Tetragonal Cs2GeBr4ClI from first principles

This crystal was derived from Cs2GeCl5I (I4mm) by replacing 80% of the Cl by Br in an ordered pattern.

How was it computed?
VASP relaxed the cell in r2SCAN, with PBE PAW potentials (Cl, Ge_d, Br, I, Cs_sv), a 500 eV cutoff, Gaussian smearing of 0.02 eV. A copy was also relaxed with the hybrid HSE06 (VASP), PBEsol (GPAW) and the machine-learned potential PET-OMat-S.

Computing times, on virtual CPUs of a shared AMD EPYC server
Method | k-points | One run
r2SCAN (VASP) | 5×5×5 | not given
PBEsol (GPAW) | 5×5×5 | 2.2 min on 2 CPUs
HSE06 (VASP) | 2×2×2 | not given
PET-OMat-S | n/a | under 1 s on 1 CPU
One run is the wall time to compute the 9-atom cell from scratch, at fixed geometry with those k-points, plus any analysis of its bands, orbitals and charges, which differs between methods. Semilocal runs correct the energies, forces and stresses of HSE06 (VASP) for a coarse k-mesh, and a single run's time leaves them out.

Spin-orbit coupling is left out of the properties listed below, though the crystal holds I. The formation energy's elemental references include the Br2 molecule and the I2 molecule. The HSE06 k-mesh is coarse, which can put its gap about 0.05 eV off.

What does the calculation predict?
Property | r2SCAN | HSE06 | PBEsol | PET-OMat-S
Band gap (eV) | 0.88 | 1.79 | 0.42 | n/a
Formation energy (eV/atom) | −1.394 | −1.257 | −1.292 | −1.269
Volume per atom (Å³) | 36.48 | 37.96 | 34.57 | 39.14
Bulk modulus (GPa) | 11 | n/a | 11 | 7
Harmonic-mean electron mass (m_e) | 0.401 | 0.469 | 0.285 | n/a
Harmonic-mean hole mass (m_e) | 0.97 | 1.08 | 0.75 | n/a
Shear modulus (GPa) | 6 | n/a | 6 | 4

In r2SCAN the gap is direct; the valence edge is mainly I p and Br p; the conduction edge is mainly Ge s and Br p.

What is known of its stability?
At 0 K, PBEsol finds no imaginary vibration at the zone centre.

Where are the atoms?
The crystal is tetragonal, I4mm (No. 107), with a = 7.819 Å, c = 10.741 Å. Its sites are Cl 2a (0, 0, 0.9658); Br 8c (0.273, 0.273, 0.2508); Ge 2a (0, 0, 0.7516); I 2a (0, 0, 0.4960); Cs 4b (0, 1/2, 0.4994). Ge has 4 Br at 2.51, 1 Cl at 2.30 and 1 I at 2.75 Å.